Rb3Li3PAs (R3m)

Rb3Li3PAs was derived from K3Li3PAs (R3m; itself made from K3Cu3P2 by substitution) by replacing K by Rb.

PBEsol: plane-wave DFT (Quantum ESPRESSO), gave the structure
HSE06@PBE: hybrid DFT (GPAW), at the PBEsol geometry
PET-OMat-S: machine-learned potential, relaxed for itself
SCAN: meta-GGA DFT (VASP), at the PBEsol geometry

Computing times, on virtual CPUs of a shared server
Method | k-points | One run
PBEsol (Quantum ESPRESSO) | 5×5×5 | 3.3 min on 2 CPUs
SCAN (VASP) | 5×5×5 | not given
HSE06@PBE (GPAW) | 3×3×3 | not given
PET-OMat-S | n/a | under 1 s on 1 CPU
One run is the wall time to compute the 8-atom cell from scratch, at fixed geometry with those k-points, plus any analysis of its bands, orbitals and charges, which differs between methods.

The HSE06@PBE k-mesh misses a band edge, which was reached by a step of 0.09 eV along the PBEsol bands. The formation energy's elemental references include orthorhombic P.

The crystal is trigonal (R3m). Its primitive cell in extended XYZ format, in Å:
8
Lattice="3.6024 3.8528 3.0453 -3.6024 -3.8528 3.0453 6.5167 -3.6861 -3.0453" pbc="T T T"
Li 1.816 1.894 1.546
Li 1.816 1.894 4.545
Li 0.042 -0.002 3.045
P 2.428 0.137 3.045
Rb 4.88 -2.156 3.045
Rb 1.448 -3.761 3.045
Rb 1.579 -1.476 0
As 4.085 -3.819 0

Property | Method and value
Band gap (eV) | PBEsol gives 0.95, HSE06@PBE gives 1.69, SCAN gives 1.46
Formation energy (eV/atom) | PBEsol gives −0.442, PET-OMat-S gives −0.447
Volume per atom (Å³) | PBEsol gives 29.22, PET-OMat-S gives 30.71
Bulk modulus (GPa) | PET-OMat-S gives 12
Harmonic-mean electron mass (m_e) | SCAN gives 0.225
Harmonic-mean hole mass (m_e) | SCAN gives 1.88

In PBEsol the gap is indirect; the valence edge is mainly P p and As p.

At 0 K, PET-OMat-S finds a vibration that is very soft or unstable.